Relaxed structures: VReS2Te2

Biaxial strain was applied to VReS2Te2 in the (0001) plane. Positive strain is tensile. Indices refer to the conventional cell of the ordered crystal (P-6m2). The atoms and the rest of the lattice relaxed, so that the only stress is the imposed one.

VReS2Te2 (P-6m2), +1% biaxial strain in the (0001) plane, relaxed in PBE+D3(BJ) (VASP):
{"group": "P-6m2", "cell": {"a": 3.293, "c": 12.183}, "sites": [["Re", "1d", "1/3", "2/3", 0.5], ["S", "2h", "1/3", "2/3", 0.1166], ["Te", "2i", "2/3", "1/3", 0.3415], ["V", "1e", "2/3", "1/3", 0]]}

VReS2Te2 (P-6m2), +2% biaxial strain in the (0001) plane, relaxed in PBE+D3(BJ) (VASP):
{"group": "P-6m2", "cell": {"a": 3.326, "c": 12.111}, "sites": [["Re", "1d", "1/3", "2/3", 0.5], ["S", "2h", "1/3", "2/3", 0.1165], ["Te", "2i", "2/3", "1/3", 0.3422], ["V", "1e", "2/3", "1/3", 0]]}

VReS2Te2 (P-6m2), +3% biaxial strain in the (0001) plane, relaxed in PBE+D3(BJ) (VASP):
{"group": "P-6m2", "cell": {"a": 3.359, "c": 12.039}, "sites": [["Re", "1d", "1/3", "2/3", 0.5], ["S", "2h", "1/3", "2/3", 0.1165], ["Te", "2i", "2/3", "1/3", 0.3432], ["V", "1e", "2/3", "1/3", 0]]}

VReS2Te2 (P-6m2), +3% biaxial strain in the (0001) plane, other dimensions held, relaxed in PBE+D3(BJ) (VASP):
{"group": "P-6m2", "cell": {"a": 3.359, "c": 12.241}, "sites": [["Re", "1d", "1/3", "2/3", 0.5], ["S", "2h", "1/3", "2/3", 0.1151], ["Te", "2i", "2/3", "1/3", 0.3452], ["V", "1e", "2/3", "1/3", 0]]}
